Relaxed structures: K2CuSb

In K2CuSb, one Sb atom in 8 was replaced by S or Sn. All runs used one cell of 32 atoms, in which the atoms and the lattice relaxed.

K2CuSb (Cmcm), relaxed in HISS:
{"group": "Cmcm", "cell": {"a": 10.576, "b": 7.993, "c": 6.27}, "sites": [["Cu", "4a", 0, 0, 0], ["K", "8g", 0.1677, 0.3476, 0.25], ["Sb", "4c", 0, 0.2457, 0.75]]}

S substituting for Sb in K2CuSb (Cmcm), 1 in 8, relaxed in r2SCAN:
{"group": "Amm2", "cell": {"a": 10.419, "b": 12.458, "c": 15.672}, "sites": [["Cu", "4d", 0, 0.11, 0.8807], ["Cu", "4d", 0, 0.1225, 0.3794], ["Cu", "4e", 0.5, 0.0988, 0.1187], ["Cu", "4e", 0.5, 0.1023, 0.6268], ["K", "4c", 0.1719, 0, 0.548], ["K", "4c", 0.1814, 0, 0.0532], ["K", "4c", 0.3324, 0, 0.2971], ["K", "4c", 0.3327, 0, 0.8009], ["K", "8f", 0.1638, 0.2492, 0.7066], ["K", "8f", 0.337, 0.2482, 0.9556], ["S", "2b", 0.5, 0, 0.9953], ["Sb", "2a", 0, 0, 0.2536], ["Sb", "2a", 0, 0, 0.7478], ["Sb", "2b", 0.5, 0, 0.4885], ["Sb", "4d", 0, 0.2444, 0.9988], ["Sb", "4e", 0.5, 0.2446, 0.2296]]}

S substituting for Sb in K2CuSb (Cmcm), 1 in 8, relaxed in PBEsol:
{"group": "Amm2", "cell": {"a": 10.363, "b": 12.257, "c": 15.589}, "sites": [["Cu", "4d", 0, 0.111, 0.8796], ["Cu", "4d", 0, 0.1207, 0.3787], ["Cu", "4e", 0.5, 0.1029, 0.12], ["Cu", "4e", 0.5, 0.1063, 0.6263], ["K", "4c", 0.1714, 0, 0.5478], ["K", "4c", 0.1795, 0, 0.0522], ["K", "4c", 0.3298, 0, 0.2984], ["K", "4c", 0.3306, 0, 0.7987], ["K", "8f", 0.165, 0.2494, 0.7056], ["K", "8f", 0.3344, 0.2482, 0.9544], ["S", "2b", 0.5, 0, 0.0016], ["Sb", "2a", 0, 0, 0.2508], ["Sb", "2a", 0, 0, 0.7462], ["Sb", "2b", 0.5, 0, 0.4901], ["Sb", "4d", 0, 0.2454, 0.9989], ["Sb", "4e", 0.5, 0.245, 0.2351]]}

S substituting for Sb in K2CuSb (Cmcm), 1 in 8, relaxed in HSE06:
{"group": "Amm2", "cell": {"a": 10.491, "b": 12.539, "c": 15.836}, "sites": [["Cu", "4d", 0, 0.1175, 0.8778], ["Cu", "4d", 0, 0.1251, 0.3774], ["Cu", "4e", 0.5, 0.1038, 0.121], ["Cu", "4e", 0.5, 0.1104, 0.6256], ["K", "4c", 0.1703, 0, 0.549], ["K", "4c", 0.1779, 0, 0.0529], ["K", "4c", 0.3305, 0, 0.2997], ["K", "4c", 0.3309, 0, 0.7991], ["K", "8f", 0.1656, 0.2496, 0.7037], ["K", "8f", 0.334, 0.2498, 0.9528], ["S", "2b", 0.5, 0, 0.0033], ["Sb", "2a", 0, 0, 0.2529], ["Sb", "2a", 0, 0, 0.749], ["Sb", "2b", 0.5, 0, 0.4926], ["Sb", "4d", 0, 0.246, 0.9997], ["Sb", "4e", 0.5, 0.2447, 0.2359]]}

Sn substituting for Sb in K2CuSb (Cmcm), 1 in 8, spin-polarized, relaxed in r2SCAN:
{"group": "Amm2", "cell": {"a": 10.595, "b": 12.539, "c": 15.784}, "sites": [["Cu", "4d", 0, 0.1216, 0.374], ["Cu", "4d", 0, 0.128, 0.8735], ["Cu", "4e", 0.5, 0.1285, 0.6244], ["Cu", "4e", 0.5, 0.1576, 0.1214], ["K", "4c", 0.161, 0, 0.0437], ["K", "4c", 0.1672, 0, 0.5462], ["K", "4c", 0.3283, 0, 0.8021], ["K", "4c", 0.3366, 0, 0.2867], ["K", "8f", 0.1685, 0.2497, 0.7021], ["K", "8f", 0.3302, 0.2466, 0.4533], ["Sb", "2a", 0, 0, 0.249], ["Sb", "2a", 0, 0, 0.7521], ["Sb", "2b", 0.5, 0, 0.5028], ["Sb", "4d", 0, 0.2473, 0.4968], ["Sb", "4e", 0.5, 0.2399, 0.7566], ["Sn", "2b", 0.5, 0, 0.0232]]}

Sn substituting for Sb in K2CuSb (Cmcm), 1 in 8, spin-polarized, relaxed in PBEsol:
{"group": "Amm2", "cell": {"a": 10.532, "b": 12.368, "c": 15.6}, "sites": [["Cu", "4d", 0, 0.1191, 0.374], ["Cu", "4d", 0, 0.1288, 0.8732], ["Cu", "4e", 0.5, 0.1281, 0.6256], ["Cu", "4e", 0.5, 0.1597, 0.1205], ["K", "4c", 0.1617, 0, 0.0426], ["K", "4c", 0.1679, 0, 0.5461], ["K", "4c", 0.3265, 0, 0.8016], ["K", "4c", 0.3342, 0, 0.2873], ["K", "8f", 0.1691, 0.2499, 0.2021], ["K", "8f", 0.3287, 0.2471, 0.4538], ["Sb", "2a", 0, 0, 0.246], ["Sb", "2a", 0, 0, 0.7508], ["Sb", "2b", 0.5, 0, 0.5025], ["Sb", "4d", 0, 0.2459, 0.4977], ["Sb", "4e", 0.5, 0.2411, 0.7588], ["Sn", "2b", 0.5, 0, 0.0221]]}

Sn substituting for Sb in K2CuSb (Cmcm), 1 in 8, spin-polarized, relaxed in HISS:
{"group": "Amm2", "cell": {"a": 10.631, "b": 12.637, "c": 15.927}, "sites": [["Cu", "4d", 0, 0.125, 0.3744], ["Cu", "4d", 0, 0.1258, 0.8742], ["Cu", "4e", 0.5, 0.1226, 0.6255], ["Cu", "4e", 0.5, 0.1502, 0.1224], ["K", "4c", 0.1626, 0, 0.0476], ["K", "4c", 0.1673, 0, 0.5473], ["K", "4c", 0.3284, 0, 0.8015], ["K", "4c", 0.336, 0, 0.2907], ["K", "8f", 0.1682, 0.2494, 0.701], ["K", "8f", 0.3307, 0.2465, 0.4516], ["Sb", "2a", 0, 0, 0.2519], ["Sb", "2a", 0, 0, 0.7518], ["Sb", "2b", 0.5, 0, 0.5009], ["Sb", "4d", 0, 0.2496, 0.4972], ["Sb", "4e", 0.5, 0.2404, 0.7535], ["Sn", "2b", 0.5, 0, 0.0168]]}

Sn substituting for Sb in K2CuSb (Cmcm), 1 in 8, spin-polarized, relaxed in HSE06:
{"group": "Amm2", "cell": {"a": 10.635, "b": 12.622, "c": 15.93}, "sites": [["Cu", "4d", 0, 0.1247, 0.3743], ["Cu", "4d", 0, 0.1258, 0.8741], ["Cu", "4e", 0.5, 0.1233, 0.6256], ["Cu", "4e", 0.5, 0.1499, 0.1223], ["K", "4c", 0.1634, 0, 0.0472], ["K", "4c", 0.1677, 0, 0.547], ["K", "4c", 0.3282, 0, 0.8012], ["K", "4c", 0.3353, 0, 0.2906], ["K", "8f", 0.1687, 0.2494, 0.7012], ["K", "8f", 0.3301, 0.2467, 0.4519], ["Sb", "2a", 0, 0, 0.251], ["Sb", "2a", 0, 0, 0.751], ["Sb", "2b", 0.5, 0, 0.5007], ["Sb", "4d", 0, 0.2494, 0.4978], ["Sb", "4e", 0.5, 0.241, 0.7543], ["Sn", "2b", 0.5, 0, 0.0155]]}
